Relaxed structures: Sn5SSe3Te

A uniaxial stress strained Sn5SSe3Te along [001]. Positive strain is tensile. The atoms and the rest of the lattice relaxed, so that the only stress is the imposed one.

Sn5SSe3Te (I4mm), unstable to distortion according to a learned potential, relaxed in HSE06 (VASP):
{"group": "I4mm", "cell": {"a": 4.277, "c": 30.685}, "sites": [["S", "2a", 0, 0, 0.7012], ["Se", "2a", 0, 0, 0.1036], ["Se", "2a", 0, 0, 0.505], ["Se", "2a", 0, 0, 0.9064], ["Sn", "2a", 0, 0, 0.1948], ["Sn", "2a", 0, 0, 0.4026], ["Sn", "2a", 0, 0, 0.5974], ["Sn", "2a", 0, 0, 0.7882], ["Sn", "2a", 0, 0, 0.9973], ["Te", "2a", 0, 0, 0.3034]]}

Sn5SSe3Te (I4mm), unstable to distortion according to a learned potential, relaxed in SOGGA11 (VASP):
{"group": "I4mm", "cell": {"a": 4.203, "c": 29.653}, "sites": [["S", "2a", 0, 0, 0.6996], ["Se", "2a", 0, 0, 0.0988], ["Se", "2a", 0, 0, 0.5029], ["Se", "2a", 0, 0, 0.8994], ["Sn", "2a", 0, 0, 0.1965], ["Sn", "2a", 0, 0, 0.4043], ["Sn", "2a", 0, 0, 0.6024], ["Sn", "2a", 0, 0, 0.796], ["Sn", "2a", 0, 0, 0.9996], ["Te", "2a", 0, 0, 0.3006]]}

Sn5SSe3Te (I4mm), -2% uniaxial strain along [001], relaxed in HSE06 (VASP):
{"group": "I4mm", "cell": {"a": 4.282, "c": 30.075}, "sites": [["S", "2a", 0, 0, 0.7013], ["Se", "2a", 0, 0, 0.1025], ["Se", "2a", 0, 0, 0.5046], ["Se", "2a", 0, 0, 0.9043], ["Sn", "2a", 0, 0, 0.1954], ["Sn", "2a", 0, 0, 0.403], ["Sn", "2a", 0, 0, 0.5987], ["Sn", "2a", 0, 0, 0.7903], ["Sn", "2a", 0, 0, 0.9974], ["Te", "2a", 0, 0, 0.3026]]}

Sn5SSe3Te (I4mm), -2% uniaxial strain along [001], relaxed in PBEsol (VASP):
{"group": "I4mm", "cell": {"a": 4.239, "c": 29.488}, "sites": [["S", "2a", 0, 0, 0.6997], ["Se", "2a", 0, 0, 0.0998], ["Se", "2a", 0, 0, 0.5033], ["Se", "2a", 0, 0, 0.9007], ["Sn", "2a", 0, 0, 0.1964], ["Sn", "2a", 0, 0, 0.4044], ["Sn", "2a", 0, 0, 0.6019], ["Sn", "2a", 0, 0, 0.794], ["Sn", "2a", 0, 0, 0.9986], ["Te", "2a", 0, 0, 0.3011]]}

Sn5SSe3Te (I4mm), -2% uniaxial strain along [001], relaxed in r2SCAN (VASP):
{"group": "I4mm", "cell": {"a": 4.295, "c": 30.178}, "sites": [["S", "2a", 0, 0, 0.7014], ["Se", "2a", 0, 0, 0.1027], ["Se", "2a", 0, 0, 0.5047], ["Se", "2a", 0, 0, 0.9047], ["Sn", "2a", 0, 0, 0.1952], ["Sn", "2a", 0, 0, 0.4028], ["Sn", "2a", 0, 0, 0.5983], ["Sn", "2a", 0, 0, 0.7899], ["Sn", "2a", 0, 0, 0.9974], ["Te", "2a", 0, 0, 0.3029]]}

Sn5SSe3Te (I4mm), -2% uniaxial strain along [001], relaxed in SOGGA11 (VASP):
{"group": "I4mm", "cell": {"a": 4.207, "c": 29.057}, "sites": [["S", "2a", 0, 0, 0.6996], ["Se", "2a", 0, 0, 0.0985], ["Se", "2a", 0, 0, 0.503], ["Se", "2a", 0, 0, 0.8991], ["Sn", "2a", 0, 0, 0.1964], ["Sn", "2a", 0, 0, 0.4044], ["Sn", "2a", 0, 0, 0.6027], ["Sn", "2a", 0, 0, 0.7965], ["Sn", "2a", 0, 0, 0.9994], ["Te", "2a", 0, 0, 0.3004]]}

Sn5SSe3Te (I4mm), -1% uniaxial strain along [001], relaxed in HSE06 (VASP):
{"group": "I4mm", "cell": {"a": 4.279, "c": 30.381}, "sites": [["S", "2a", 0, 0, 0.7013], ["Se", "2a", 0, 0, 0.1031], ["Se", "2a", 0, 0, 0.5048], ["Se", "2a", 0, 0, 0.9054], ["Sn", "2a", 0, 0, 0.1951], ["Sn", "2a", 0, 0, 0.4028], ["Sn", "2a", 0, 0, 0.598], ["Sn", "2a", 0, 0, 0.7892], ["Sn", "2a", 0, 0, 0.9973], ["Te", "2a", 0, 0, 0.303]]}

Sn5SSe3Te (I4mm), -1% uniaxial strain along [001], relaxed in PBEsol (VASP):
{"group": "I4mm", "cell": {"a": 4.236, "c": 29.789}, "sites": [["S", "2a", 0, 0, 0.6999], ["Se", "2a", 0, 0, 0.1007], ["Se", "2a", 0, 0, 0.5036], ["Se", "2a", 0, 0, 0.902], ["Sn", "2a", 0, 0, 0.1962], ["Sn", "2a", 0, 0, 0.4043], ["Sn", "2a", 0, 0, 0.601], ["Sn", "2a", 0, 0, 0.7922], ["Sn", "2a", 0, 0, 0.9983], ["Te", "2a", 0, 0, 0.3018]]}

Sn5SSe3Te (I4mm), -1% uniaxial strain along [001], relaxed in r2SCAN (VASP):
{"group": "I4mm", "cell": {"a": 4.291, "c": 30.486}, "sites": [["S", "2a", 0, 0, 0.7012], ["Se", "2a", 0, 0, 0.1033], ["Se", "2a", 0, 0, 0.5049], ["Se", "2a", 0, 0, 0.9058], ["Sn", "2a", 0, 0, 0.1949], ["Sn", "2a", 0, 0, 0.4027], ["Sn", "2a", 0, 0, 0.5978], ["Sn", "2a", 0, 0, 0.7888], ["Sn", "2a", 0, 0, 0.9973], ["Te", "2a", 0, 0, 0.3033]]}

Sn5SSe3Te (I4mm), -1% uniaxial strain along [001], relaxed in SOGGA11 (VASP):
{"group": "I4mm", "cell": {"a": 4.205, "c": 29.353}, "sites": [["S", "2a", 0, 0, 0.6995], ["Se", "2a", 0, 0, 0.0986], ["Se", "2a", 0, 0, 0.5029], ["Se", "2a", 0, 0, 0.8993], ["Sn", "2a", 0, 0, 0.1965], ["Sn", "2a", 0, 0, 0.4044], ["Sn", "2a", 0, 0, 0.6026], ["Sn", "2a", 0, 0, 0.7963], ["Sn", "2a", 0, 0, 0.9995], ["Te", "2a", 0, 0, 0.3005]]}

Sn5SSe3Te (I4mm), +1% uniaxial strain along [001], relaxed in HSE06 (VASP):
{"group": "I4mm", "cell": {"a": 4.274, "c": 30.995}, "sites": [["S", "2a", 0, 0, 0.701], ["Se", "2a", 0, 0, 0.1041], ["Se", "2a", 0, 0, 0.5053], ["Se", "2a", 0, 0, 0.9075], ["Sn", "2a", 0, 0, 0.1944], ["Sn", "2a", 0, 0, 0.4023], ["Sn", "2a", 0, 0, 0.5969], ["Sn", "2a", 0, 0, 0.7872], ["Sn", "2a", 0, 0, 0.9974], ["Te", "2a", 0, 0, 0.3038]]}

Sn5SSe3Te (I4mm), +1% uniaxial strain along [001], relaxed in PBEsol (VASP):
{"group": "I4mm", "cell": {"a": 4.23, "c": 30.39}, "sites": [["S", "2a", 0, 0, 0.6996], ["Se", "2a", 0, 0, 0.1023], ["Se", "2a", 0, 0, 0.5042], ["Se", "2a", 0, 0, 0.9048], ["Sn", "2a", 0, 0, 0.1956], ["Sn", "2a", 0, 0, 0.4042], ["Sn", "2a", 0, 0, 0.5993], ["Sn", "2a", 0, 0, 0.7889], ["Sn", "2a", 0, 0, 0.9981], ["Te", "2a", 0, 0, 0.3031]]}

Sn5SSe3Te (I4mm), +1% uniaxial strain along [001], relaxed in r2SCAN (VASP):
{"group": "I4mm", "cell": {"a": 4.286, "c": 31.102}, "sites": [["S", "2a", 0, 0, 0.7009], ["Se", "2a", 0, 0, 0.1044], ["Se", "2a", 0, 0, 0.5056], ["Se", "2a", 0, 0, 0.9078], ["Sn", "2a", 0, 0, 0.194], ["Sn", "2a", 0, 0, 0.4022], ["Sn", "2a", 0, 0, 0.5967], ["Sn", "2a", 0, 0, 0.7868], ["Sn", "2a", 0, 0, 0.9972], ["Te", "2a", 0, 0, 0.3044]]}

Sn5SSe3Te (I4mm), +1% uniaxial strain along [001], relaxed in SOGGA11 (VASP):
{"group": "I4mm", "cell": {"a": 4.2, "c": 29.946}, "sites": [["S", "2a", 0, 0, 0.6996], ["Se", "2a", 0, 0, 0.0989], ["Se", "2a", 0, 0, 0.5029], ["Se", "2a", 0, 0, 0.8996], ["Sn", "2a", 0, 0, 0.1965], ["Sn", "2a", 0, 0, 0.4043], ["Sn", "2a", 0, 0, 0.6023], ["Sn", "2a", 0, 0, 0.7956], ["Sn", "2a", 0, 0, 0.9996], ["Te", "2a", 0, 0, 0.3008]]}

Sn5SSe3Te (I4mm), +2% uniaxial strain along [001], relaxed in HSE06 (VASP):
{"group": "I4mm", "cell": {"a": 4.27, "c": 31.302}, "sites": [["S", "2a", 0, 0, 0.7008], ["Se", "2a", 0, 0, 0.1045], ["Se", "2a", 0, 0, 0.5058], ["Se", "2a", 0, 0, 0.9085], ["Sn", "2a", 0, 0, 0.1939], ["Sn", "2a", 0, 0, 0.4021], ["Sn", "2a", 0, 0, 0.5964], ["Sn", "2a", 0, 0, 0.7861], ["Sn", "2a", 0, 0, 0.9975], ["Te", "2a", 0, 0, 0.3043]]}

Sn5SSe3Te (I4mm), +2% uniaxial strain along [001], relaxed in PBEsol (VASP):
{"group": "I4mm", "cell": {"a": 4.227, "c": 30.691}, "sites": [["S", "2a", 0, 0, 0.6992], ["Se", "2a", 0, 0, 0.1029], ["Se", "2a", 0, 0, 0.5045], ["Se", "2a", 0, 0, 0.9062], ["Sn", "2a", 0, 0, 0.1951], ["Sn", "2a", 0, 0, 0.4042], ["Sn", "2a", 0, 0, 0.5986], ["Sn", "2a", 0, 0, 0.7873], ["Sn", "2a", 0, 0, 0.9982], ["Te", "2a", 0, 0, 0.3038]]}

Sn5SSe3Te (I4mm), +2% uniaxial strain along [001], relaxed in r2SCAN (VASP):
{"group": "I4mm", "cell": {"a": 4.282, "c": 31.41}, "sites": [["S", "2a", 0, 0, 0.7006], ["Se", "2a", 0, 0, 0.1049], ["Se", "2a", 0, 0, 0.5061], ["Se", "2a", 0, 0, 0.9088], ["Sn", "2a", 0, 0, 0.1935], ["Sn", "2a", 0, 0, 0.402], ["Sn", "2a", 0, 0, 0.5963], ["Sn", "2a", 0, 0, 0.7857], ["Sn", "2a", 0, 0, 0.9973], ["Te", "2a", 0, 0, 0.305]]}

Sn5SSe3Te (I4mm), +2% uniaxial strain along [001], relaxed in SOGGA11 (VASP):
{"group": "I4mm", "cell": {"a": 4.198, "c": 30.243}, "sites": [["S", "2a", 0, 0, 0.6996], ["Se", "2a", 0, 0, 0.0992], ["Se", "2a", 0, 0, 0.5029], ["Se", "2a", 0, 0, 0.9001], ["Sn", "2a", 0, 0, 0.1966], ["Sn", "2a", 0, 0, 0.4044], ["Sn", "2a", 0, 0, 0.602], ["Sn", "2a", 0, 0, 0.7947], ["Sn", "2a", 0, 0, 0.9996], ["Te", "2a", 0, 0, 0.3011]]}

Sn5SSe3Te (I4mm), +2% uniaxial strain along [001], other dimensions held, relaxed in HSE06 (VASP):
{"group": "I4mm", "cell": {"a": 4.276, "c": 31.302}, "sites": [["S", "2a", 0, 0, 0.7009], ["Se", "2a", 0, 0, 0.1046], ["Se", "2a", 0, 0, 0.5058], ["Se", "2a", 0, 0, 0.9085], ["Sn", "2a", 0, 0, 0.1939], ["Sn", "2a", 0, 0, 0.4021], ["Sn", "2a", 0, 0, 0.5964], ["Sn", "2a", 0, 0, 0.7862], ["Sn", "2a", 0, 0, 0.9974], ["Te", "2a", 0, 0, 0.3043]]}

Sn5SSe3Te (I4mm), +2% uniaxial strain along [001], other dimensions held, relaxed in PBEsol (VASP):
{"group": "I4mm", "cell": {"a": 4.234, "c": 30.691}, "sites": [["S", "2a", 0, 0, 0.6993], ["Se", "2a", 0, 0, 0.1029], ["Se", "2a", 0, 0, 0.5045], ["Se", "2a", 0, 0, 0.9062], ["Sn", "2a", 0, 0, 0.1951], ["Sn", "2a", 0, 0, 0.4041], ["Sn", "2a", 0, 0, 0.5986], ["Sn", "2a", 0, 0, 0.7874], ["Sn", "2a", 0, 0, 0.9982], ["Te", "2a", 0, 0, 0.3037]]}

Sn5SSe3Te (I4mm), +2% uniaxial strain along [001], other dimensions held, relaxed in r2SCAN (VASP):
{"group": "I4mm", "cell": {"a": 4.289, "c": 31.41}, "sites": [["S", "2a", 0, 0, 0.7008], ["Se", "2a", 0, 0, 0.1049], ["Se", "2a", 0, 0, 0.5061], ["Se", "2a", 0, 0, 0.9087], ["Sn", "2a", 0, 0, 0.1935], ["Sn", "2a", 0, 0, 0.4019], ["Sn", "2a", 0, 0, 0.5962], ["Sn", "2a", 0, 0, 0.7858], ["Sn", "2a", 0, 0, 0.9972], ["Te", "2a", 0, 0, 0.305]]}

Sn5SSe3Te (I4mm), +2% uniaxial strain along [001], other dimensions held, relaxed in SOGGA11 (VASP):
{"group": "I4mm", "cell": {"a": 4.202, "c": 30.243}, "sites": [["S", "2a", 0, 0, 0.6996], ["Se", "2a", 0, 0, 0.0992], ["Se", "2a", 0, 0, 0.5029], ["Se", "2a", 0, 0, 0.9001], ["Sn", "2a", 0, 0, 0.1965], ["Sn", "2a", 0, 0, 0.4044], ["Sn", "2a", 0, 0, 0.6019], ["Sn", "2a", 0, 0, 0.7947], ["Sn", "2a", 0, 0, 0.9996], ["Te", "2a", 0, 0, 0.3011]]}
